Ba2AuCuP2 (P-6m2)

This crystal was built from Ba2PdCuP2 (P-6m2) by replacing Pd by Au.

Method
The geometry is from r2SCAN (our DFT code, 500 eV cutoff) under symmetry constraints. Values from PBEsol (our DFT code) follow a separate relaxation.

Computing times, on virtual CPUs of a shared Intel Xeon server
Method | k-points | One run
r2SCAN (our DFT code) | 10×10×4 | 2 min on 1 CPU
PBEsol (our DFT code) | 10×10×4 | 80 s on 1 CPU
r2SCAN-L (VASP) | 10×10×4 | not given
r2SCAN+rVV10 (our DFT code) | 10×10×4 | 86 s on 2 CPUs
HISS (our DFT code) | 8×8×3 | 81 s on 4 CPUs
HSE06 (our DFT code) | 8×8×3 | 77 s on 4 CPUs
One run is the wall time to compute the 6-atom cell from scratch, at fixed geometry with those k-points, plus any analysis of its bands, orbitals and charges, which differs between methods.

The formation energy's elemental references include orthorhombic P. The plasma energy is the unscreened one, from the bands' slopes on the Fermi surface, which was sampled on a fine grid of its own, and not on the k-mesh. It is not the plasmon's energy, which is shifted by transitions between bands. Among metals that have been measured, Drude fits to optical data mostly come within 10% of such values for simple and noble metals. They are up to about 40% lower for transition metals and their compounds, and lower still for strongly correlated ones. The mean over directions is a root mean square, and can be far from the value in any one direction: here the values in the basal plane and along c differ by a factor of up to 2.0. Spin-orbit coupling can matter with Au: in tests on metals with 5d elements, it lowered the plasma energy by 5% typically and 17% at most. The resistivity is only the part that phonons cause in a perfect, ordered crystal, by the Boltzmann equation with harmonic phonons and no thermal expansion. In tests, half of 74 compounds measured 1.1 to 2 times r2SCAN's value, or 1.2 to 2.1 times PBEsol's, in part from their defects. A quarter measured more, carbides often several times as much, and a few about a third less than was computed. Spin-orbit coupling is left out, and can matter with Au: in tests with Ta, W, Re, Ir and Pt, leaving it out put the resistivity 4 to 36% low. The mean over directions is the inverse of the mean conductivity, and is near a polycrystal's value.

Structure
data_Ba2AuCuP2
_symmetry_space_group_name_H-M 'P-6m2'
_symmetry_Int_Tables_number 187
_cell_length_a 4.316
_cell_length_b 4.316
_cell_length_c 9.178
_cell_angle_alpha 90
_cell_angle_beta 90
_cell_angle_gamma 120
loop_
_atom_site_label
_atom_site_fract_x
_atom_site_fract_y
_atom_site_fract_z
P1 0.3333 0.6667 0.5
P2 0.6667 0.3333 0
Cu1 0.6667 0.3333 0.5
Au1 0.3333 0.6667 0
Ba1 0 0 0.2544

Properties
Property | Method and value
Formation energy (eV/atom) | r2SCAN gives −0.951, PBEsol gives −0.850
Volume per atom (Å³) | r2SCAN gives 24.68, PBEsol gives 23.72
Resistivity from phonons at 300 K (mean over directions), in μΩ cm | PBEsol gives 52.2
Drude plasma energy (mean over directions), in eV | r2SCAN gives 1.62, PBEsol gives 2.20

It has no band gap in r2SCAN. It has none in HSE06 either.

Stability
At 0 K, r2SCAN finds no imaginary vibration in a supercell of 192 atoms.